Relaxed structures: Ti6Ir7Al16

One point defect at a time was put into Ti6Ir7Al16: Ti-on-Al antisite (13-fold site); Ti-on-Ir antisite (site 2 of 2). The perfect cell has 29 atoms. Its lattice was held, and the atoms relaxed.

A neutral Ti-on-Al antisite (13-fold site) in Ti6Ir7Al16 (Fm-3m), 29-atom cell, relaxed in r2SCAN (VASP):
{"group": "R3m", "cell": {"a": 8.539, "c": 20.917}, "sites": [["Al", "3a", 0, 0, 0.1578], ["Al", "3a", 0, 0, 0.3787], ["Al", "3a", 0, 0, 0.8407], ["Al", "9b", 0.012, 0.506, 0.1266], ["Al", "9b", 0.0875, 0.5438, 0.387], ["Al", "9b", 0.1716, 0.3433, 0.2059], ["Al", "9b", 0.2117, 0.4234, 0.9472], ["Ir", "3a", 0, 0, 0.4998], ["Ir", "9b", 0.0004, 0.5002, 0.5003], ["Ir", "9b", 0.1685, 0.337, 0.3328], ["Ti", "3a", 0, 0, 0.6197], ["Ti", "9b", 0.0909, 0.5455, 0.7262], ["Ti", "9b", 0.2174, 0.4348, 0.6085]]}

A neutral Ti-on-Al antisite (13-fold site) in Ti6Ir7Al16 (Fm-3m), 29-atom cell, relaxed in PBE (GPAW):
{"group": "R3m", "cell": {"a": 8.598, "c": 21.062}, "sites": [["Al", "3a", 0, 0, 0.1573], ["Al", "3a", 0, 0, 0.3788], ["Al", "3a", 0, 0, 0.841], ["Al", "9b", 0.0121, 0.506, 0.1266], ["Al", "9b", 0.0865, 0.5432, 0.3867], ["Al", "9b", 0.1718, 0.3436, 0.2061], ["Al", "9b", 0.2111, 0.4221, 0.9474], ["Ir", "3a", 0, 0, 0.5], ["Ir", "9b", 0.0003, 0.5001, 0.5002], ["Ir", "9b", 0.1684, 0.3367, 0.3328], ["Ti", "3a", 0, 0, 0.6199], ["Ti", "9b", 0.0914, 0.5457, 0.7261], ["Ti", "9b", 0.2174, 0.4348, 0.6083]]}

A neutral Ti-on-Ir antisite (site 2 of 2) in Ti6Ir7Al16 (Fm-3m), 29-atom cell, relaxed in r2SCAN (VASP):
{"group": "Immm", "cell": {"a": 8.539, "b": 8.539, "c": 12.076}, "sites": [["Al", "8l", 0, 0.2435, 0.3821], ["Al", "8l", 0, 0.3195, 0.1659], ["Al", "8m", 0.1869, 0.5, 0.3445], ["Al", "8m", 0.2342, 0, 0.376], ["Ir", "2b", 0, 0.5, 0.5], ["Ir", "2c", 0, 0, 0.5], ["Ir", "8k", 0.25, 0.25, 0.25], ["Ti", "2d", 0, 0.5, 0], ["Ti", "4i", 0, 0, 0.2008], ["Ti", "8n", 0.171, 0.1813, 0]]}

A neutral Ti-on-Ir antisite (site 2 of 2) in Ti6Ir7Al16 (Fm-3m), 29-atom cell, relaxed in PBE (GPAW):
{"group": "Immm", "cell": {"a": 8.598, "b": 8.598, "c": 12.16}, "sites": [["Al", "8l", 0, 0.2435, 0.3819], ["Al", "8l", 0, 0.3182, 0.1649], ["Al", "8m", 0.1884, 0.5, 0.3452], ["Al", "8m", 0.2347, 0, 0.3762], ["Ir", "2b", 0, 0.5, 0.5], ["Ir", "2c", 0, 0, 0.5], ["Ir", "8k", 0.25, 0.25, 0.25], ["Ti", "2d", 0, 0.5, 0], ["Ti", "4i", 0, 0, 0.2007], ["Ti", "8n", 0.1696, 0.1801, 0]]}
